InAl3P2Sb2 (Cmm2)

The starting structure is that of AlP (F-43m), with 1/2 of the P replaced by Sb and 1/4 of the Al replaced by In in one ordered arrangement.

Method
The geometry is from r2SCAN (our DFT code, 500 eV cutoff) under symmetry constraints. Single-point runs followed with G0W0@HSE06 (VASP).

Computing times, on virtual CPUs of a shared AMD EPYC server
Method | k-points | One run
r2SCAN (our DFT code) | 7×7×6 | 91 s on 1 CPU
TASK (VASP) | 7×7×6 | not given
r2SCAN+rVV10 (VASP) | 7×7×6 | not given
HSE06 (our DFT code) | 4×4×4 | 55 s on 2 CPUs
r2SCANh (our DFT code) | 4×4×4 | 68 s on 2 CPUs
G0W0@HSE06 (VASP) | 2×2×2 | not given
evGW@r2SCAN (VASP) | 2×2×2 | not given
One run is the wall time to compute the 8-atom cell from scratch, at fixed geometry with those k-points, plus any analysis of its bands, orbitals and charges, which differs between methods.

The G0W0@HSE06 gap is rough, as its basis and k-mesh aren't fully converged. Spin-orbit coupling is left out of the properties listed below, though the crystal holds Sb. The formation energy's elemental references include orthorhombic P. For the thermal conductivity, force constants were fitted to randomly displaced supercells, with k-meshes of their own, for the phonons' Boltzmann equation with three-phonon, four-phonon and isotope scattering. The crystal is perfect, ordered and at its 0 K volume, and conduction and scattering by electrons are left out. With r2SCAN or PBEsol, half of about 90 measured crystals came within a fifth and nine in ten within a factor of 2, not counting the softest and most anharmonic, for which no value is given. A random alloy can conduct several times less than an ordered one, and tens of times less if its masses differ widely. A learned potential lacks long-range dipole forces, and is typically 10 to 25% from DFT.

Properties
Method | Band gap (eV) | Formation energy (eV/atom) | Volume per atom (Å³) | Mean lattice thermal conductivity at 300 K (W/(m K))
r2SCAN | 0.87 | −0.380 | 25.92 | 20.9
G0W0@HSE06 | 1.26 | n/a | n/a | n/a

In r2SCAN the valence edge is mainly Sb p. evGW@r2SCAN tends to overestimate gaps. The self-consistent evGW@r2SCAN in the program VASP gives a band gap of 1.24 eV. LDA in the program VASP disagrees on the band gap, giving 0.47 eV. PBEsol in our DFT code disagrees on the formation energy, giving −0.229 eV/atom.

Stability
At 0 K, r2SCAN finds no imaginary vibration at the zone centre.

Structure
{"space_group": "Cmm2 (No. 35)", "abc_angstrom": [8.328, 8.392, 5.934], "angles": [90, 90, 90], "sites": [["Al", "2a", 0, 0, 0.9691], ["Al", "4c", 0.25, 0.25, 0.5266], ["P", "4e", 0, 0.2401, 0.7406], ["In", "2b", 0, 0.5, 0.9766], ["Sb", "4d", 0.2395, 0, 0.26]]}